PdCo2MnNi4 (P-4m2)

PdCo2MnNi4 was modelled from FeCo2PtNi4 (P-4m2; itself made from Ni3Fe by substitution) by replacing Pt by Mn, then replacing Fe by Pd.

How was it computed?
We optimised the atoms and lattice with plane-wave PBEsol in VASP, keeping the symmetry. We then ran r2SCAN (VASP) on the result. For comparison we relaxed it with the machine-learned potential PET-OMat-S.

Computing times, on virtual CPUs of a shared server
Method | k-points | One run
PBEsol (VASP) | 12×12×6 | 3.2 min on 4 CPUs
r2SCAN (VASP) | 12×12×6 | 36 min on 6 CPUs
PET-OMat-S | n/a | under 1 s on 1 CPU
One run is the wall time to compute the 8-atom cell from scratch, at fixed geometry with those k-points, plus any analysis of its bands, orbitals and charges, which differs between methods.

The formation energy's elemental references include antiferromagnetic fcc Mn. The density of states is a broadened average over interpolated bands, and can be 20% or more from the value at the Fermi level itself. Bulk PdCo2MnNi4 was computed with parallel spins. At its relaxed geometry under PBEsol, one antiparallel start ends about 25 meV per magnetic atom higher, and no other order was tried.

Where are the atoms?
data_PdCo2MnNi4
_symmetry_space_group_name_H-M 'P-4m2'
_symmetry_Int_Tables_number 115
_cell_length_a 3.546
_cell_length_b 3.546
_cell_length_c 7.103
_cell_angle_alpha 90
_cell_angle_beta 90
_cell_angle_gamma 90
loop_
_atom_site_label
_atom_site_fract_x
_atom_site_fract_y
_atom_site_fract_z
Pd1 0 0 0.5
Co1 0 0.5 0.2462
Ni1 0.5 0 0.2424
Ni2 0.5 0.5 0
Ni3 0.5 0.5 0.5
Mn1 0 0 0

What does the calculation predict?
Property | PBEsol | PET-OMat-S | r2SCAN
Formation energy (eV/atom) | 0.035 | 0.006 | n/a
Spin moment per atom (μB) | 1.12 | n/a | 1.31
Volume per atom (Å³) | 11.16 | 11.60 | n/a
Bulk modulus (GPa) | n/a | 156 | n/a
Density of states at E_F (states/eV per atom) | 1.36 | n/a | 0.81

It has no band gap in PBEsol, and the states at the Fermi level are mainly Ni d and Co d.

What is known of its stability?
At 0 K, PET-OMat-S finds no imaginary vibration in a supercell of 32 atoms. In PBEsol it is unstable against its elements.